Relaxed structures: Pb4GeTe5

Films of Pb4GeTe5 were cut with (100) or (110) faces. Each has the bulk's composition, and bare surfaces. Indices refer to the conventional cell of the ordered crystal (I4). On the cubic axes of the simpler crystal in which Ge and Pb aren't told apart, (100) is of the type {310} and (110) is of the type {210}. The in-plane lattice was held at the bulk's, and all atoms relaxed.

Pb4GeTe5 (I4), relaxed in r2SCAN+rVV10:
{"group": "I4", "cell": {"a": 10.099, "c": 6.457}, "sites": [["Ge", "2a", 0, 0, 0.4707], ["Pb", "8c", 0.095, 0.3026, 0.001], ["Te", "2a", 0, 0, 0.0412], ["Te", "8c", 0.0977, 0.285, 0.5141]]}

The (100) surface of Pb4GeTe5 (I4), 15.0 Å film, relaxed in HSE06:
30
Lattice="10.1391 0 0 0 6.4987 0 0 0 27.3643" pbc="T T F"
Te 1.01 3.115 6.511
Pb 0.836 0.09 6.728
Te 8.036 6.41 7.584
Pb 8.33 3.244 7.745
Te 5.132 2.902 8.575
Ge 5.264 0.254 8.843
Pb 2.108 3.166 9.416
Te 2.15 6.379 9.511
Pb 9.194 6.46 10.545
Te 9.161 3.141 10.748
Te 6.05 6.432 11.519
Pb 6.002 3.241 11.599
Pb 2.981 0.089 12.67
Te 2.883 3.165 12.721
Ge 0 3.449 13.682
Te 0 6.187 13.682
Te 7.256 3.165 14.644
Pb 7.158 0.089 14.694
Pb 4.137 3.241 15.766
Te 4.089 6.432 15.846
Te 0.978 3.141 16.617
Pb 0.945 6.46 16.819
Pb 8.031 3.166 17.948
Te 7.989 6.379 17.853
Ge 4.875 0.254 18.522
Te 5.008 2.902 18.789
Pb 1.809 3.244 19.62
Te 2.103 6.41 19.781
Pb 9.303 0.09 20.636
Te 9.129 3.115 20.854

The (100) surface of Pb4GeTe5 (I4), 15.0 Å film, relaxed in PBEsol:
30
Lattice="10.0217 0 0 0 6.3935 0 0 0 27.3643" pbc="T T F"
Te 1.006 3.085 6.574
Pb 0.825 0.023 6.797
Te 7.91 6.307 7.645
Pb 8.223 3.164 7.824
Te 5.07 2.914 8.612
Ge 5.183 0.244 8.884
Pb 2.073 3.111 9.478
Te 2.157 6.281 9.559
Pb 9.103 6.34 10.587
Te 9.066 3.095 10.812
Te 5.997 6.339 11.548
Pb 5.919 3.186 11.627
Pb 2.967 0.044 12.698
Te 2.845 3.143 12.729
Ge 0 3.39 13.682
Te 0 6.16 13.682
Te 7.177 3.143 14.635
Pb 7.054 0.044 14.666
Pb 4.103 3.186 15.738
Te 4.025 6.339 15.816
Te 0.956 3.095 16.552
Pb 0.919 6.34 16.778
Te 7.865 6.281 17.805
Pb 7.949 3.111 17.887
Ge 4.839 0.244 18.481
Te 4.951 2.914 18.752
Pb 1.799 3.164 19.54
Te 2.112 6.307 19.719
Pb 9.197 0.023 20.567
Te 9.015 3.085 20.79

The (100) surface of Pb4GeTe5 (I4), 15.0 Å film, relaxed in r2SCAN:
30
Lattice="10.1662 0 0 0 6.5223 0 0 0 27.3643" pbc="T T F"
Te 1.016 3.119 6.501
Pb 0.845 0.091 6.718
Te 8.059 6.428 7.57
Pb 8.353 3.259 7.735
Te 5.146 2.908 8.555
Ge 5.291 0.262 8.826
Pb 2.119 3.177 9.411
Te 2.149 6.394 9.509
Pb 9.224 6.485 10.542
Te 9.186 3.149 10.741
Te 6.064 6.456 11.513
Pb 6.018 3.261 11.593
Pb 2.995 0.091 12.674
Te 2.896 3.176 12.725
Ge 0 3.476 13.682
Te 0 6.214 13.682
Te 7.27 3.176 14.639
Pb 7.171 0.091 14.691
Pb 4.148 3.261 15.771
Te 4.102 6.456 15.851
Te 0.98 3.149 16.623
Pb 0.942 6.485 16.823
Te 8.017 6.394 17.856
Pb 8.047 3.177 17.954
Ge 4.875 0.262 18.538
Te 5.02 2.908 18.809
Pb 1.814 3.259 19.629
Te 2.108 6.428 19.795
Pb 9.321 0.091 20.646
Te 9.15 3.119 20.863

The (100) surface of Pb4GeTe5 (I4), 15.0 Å film, relaxed in r2SCAN+rVV10:
30
Lattice="10.0989 0 0 0 6.4563 0 0 0 27.3643" pbc="T T F"
Te 1.039 3.104 6.545
Pb 0.869 0.058 6.759
Te 8.014 6.369 7.595
Pb 8.309 3.21 7.766
Te 5.114 2.907 8.565
Ge 5.244 0.254 8.833
Pb 2.108 3.142 9.457
Te 2.154 6.335 9.553
Pb 9.168 6.409 10.563
Te 9.131 3.123 10.77
Te 6.029 6.396 11.515
Pb 5.974 3.222 11.598
Pb 2.989 0.064 12.697
Te 2.882 3.16 12.738
Ge 0 3.436 13.682
Te 0 6.183 13.682
Te 7.217 3.16 14.626
Pb 7.11 0.064 14.667
Pb 4.125 3.222 15.766
Te 4.07 6.396 15.85
Te 0.967 3.123 16.595
Pb 0.931 6.409 16.801
Te 7.945 6.335 17.811
Pb 7.991 3.142 17.907
Ge 4.855 0.254 18.531
Te 4.985 2.907 18.799
Pb 1.79 3.21 19.598
Te 2.085 6.369 19.769
Pb 9.23 0.058 20.605
Te 9.059 3.104 20.819

The (110) surface of Pb4GeTe5 (I4), 14.2 Å film, relaxed in HSE06:
20
Lattice="7.8714 -0.014 0 -2.6722 5.9239 0 0 0 25.7083" pbc="T T F"
Te 1.189 0.422 6.575
Pb 0.116 3.706 6.624
Te 2.687 4.658 7.832
Pb 3.687 1.682 7.863
Ge 0.092 0.194 9.113
Te -1.185 2.689 9.181
Te 2.542 1.042 10.618
Pb 1.318 4.124 10.681
Pb 5.295 2.441 12.118
Te 3.975 5.243 12.106
Pb 1.201 0.594 13.591
Te -0.026 3.438 13.602
Pb 2.572 4.689 15.028
Te 4.072 1.732 15.09
Te 5.303 5.616 16.528
Ge 6.329 3.008 16.595
Pb 2.834 1.297 17.846
Te 1.265 4.017 17.877
Te 5.432 2.336 19.133
Pb 3.68 5.313 19.085

The (110) surface of Pb4GeTe5 (I4), 14.2 Å film, relaxed in PBEsol:
20
Lattice="7.7741 -0.0002 0 -2.6289 5.828 0 0 0 25.7083" pbc="T T F"
Te 1.132 0.414 6.648
Pb 0.16 3.627 6.725
Pb 3.663 1.623 7.921
Te 2.724 4.635 7.94
Ge 0.028 0.143 9.194
Te 6.548 2.703 9.237
Te 2.505 1.041 10.666
Pb 1.3 4.043 10.743
Pb 5.203 2.352 12.108
Te 3.94 5.208 12.071
Pb 1.253 0.57 13.601
Te -0.052 3.407 13.638
Te 4.021 1.725 15.042
Pb 2.568 4.615 14.965
Ge 6.334 2.988 16.514
Te -2.529 5.622 16.472
Pb 2.818 1.242 17.787
Te 1.183 3.94 17.768
Pb 3.635 5.194 18.984
Te 5.4 2.34 19.061

The (110) surface of Pb4GeTe5 (I4), 14.2 Å film, relaxed in r2SCAN:
20
Lattice="7.8937 -0.0169 0 -2.6819 5.9454 0 0 0 25.7083" pbc="T T F"
Te 1.199 0.421 6.559
Pb 0.106 3.72 6.607
Pb 3.709 1.699 7.848
Te 2.694 4.669 7.809
Ge 0.093 0.205 9.091
Te -1.188 2.697 9.174
Te 2.559 1.044 10.612
Pb 1.326 4.143 10.678
Pb 5.301 2.443 12.117
Te 3.981 5.25 12.115
Pb 1.213 0.599 13.591
Te -0.018 3.446 13.593
Pb 2.569 4.704 15.03
Te 4.076 1.729 15.097
Te 5.317 5.632 16.534
Ge 6.337 3.022 16.617
Pb 2.824 1.3 17.86
Te 1.27 4.026 17.9
Te 5.444 2.335 19.149
Pb 3.694 5.338 19.101

The (110) surface of Pb4GeTe5 (I4), 14.2 Å film, relaxed in r2SCAN+rVV10:
20
Lattice="7.8367 -0.0064 0 -2.6548 5.8853 0 0 0 25.7083" pbc="T T F"
Te 1.163 0.419 6.596
Pb 0.116 3.67 6.655
Pb 3.697 1.664 7.872
Te 2.698 4.649 7.857
Ge 0.054 0.181 9.125
Te -1.206 2.695 9.21
Te 2.539 1.046 10.628
Pb 1.322 4.093 10.711
Pb 5.252 2.39 12.118
Te 3.959 5.225 12.104
Pb 1.241 0.581 13.591
Te -0.028 3.427 13.605
Pb 2.566 4.654 14.997
Te 4.045 1.725 15.08
Te 5.287 5.624 16.499
Ge 6.338 3.016 16.583
Pb 2.815 1.266 17.836
Te 1.239 3.991 17.851
Te 5.426 2.342 19.112
Pb 3.681 5.278 19.053
